WMo2ReSe8 (Imm2)

The starting structure is that of WSe2 (P6_3/mmc), with 1/2 of the W replaced by Mo and 1/4 of the W replaced by Re in one ordered arrangement.

Our DFT code relaxed the cell in r2SCAN+D3(BJ), with our DFT code's soft PAW datasets, plane waves to 500 eV, Gaussian smearing of 0.1 eV. A copy was also relaxed with PBE+D3(BJ) (our DFT code).

Computing times, on virtual CPUs of a shared Intel Xeon (Granite Rapids) server
Method | k-points | One run
r2SCAN+D3(BJ) (our DFT code) | 9×9×9 | 1.8 min on 16 CPUs
r2SCAN+D3(BJ) (VASP) | 9×9×9 | not given
PBE+D3(BJ) (our DFT code) | 9×9×9 | 2.9 min on 8 CPUs
r2SCAN+SOC (our DFT code) | 9×9×9 | 13 min on 12 CPUs
One run is the wall time to compute the 12-atom cell from scratch, at fixed geometry with those k-points, plus any analysis of its bands, orbitals and charges, which differs between methods.

The density of states is a broadened average over interpolated bands, and can be 20% or more from the value at the Fermi level itself.

The crystal is orthorhombic (Imm2). Its primitive cell in fractional coordinates:
a, b, c = 3.282, 5.725, 13.447 Å; α, β, γ = 77.71°, 97.01°, 90°
Se 0.6864 0.9791 0.3727
Se 0.4397 0.8957 0.8794
Se 0.8137 0.853 0.6273
Se 0.5603 0.775 0.1206
Se 0.1863 0.4804 0.3727
Se 0.9331 0.3994 0.8663
Se 0.3136 0.3519 0.6273
Se 0.0669 0.2657 0.1337
Mo 0.2499 0.0834 0.4998
Mo 0.7501 0.5832 0.5002
W 0.5 0.1923 0
Re 0 0.641 0

Method | Formation energy (eV/atom) | Density of states within 0.4 eV of E_F (states/eV per atom)
r2SCAN+D3(BJ) | −0.569 | 0.21
PBE+D3(BJ) | −0.511 | 0.22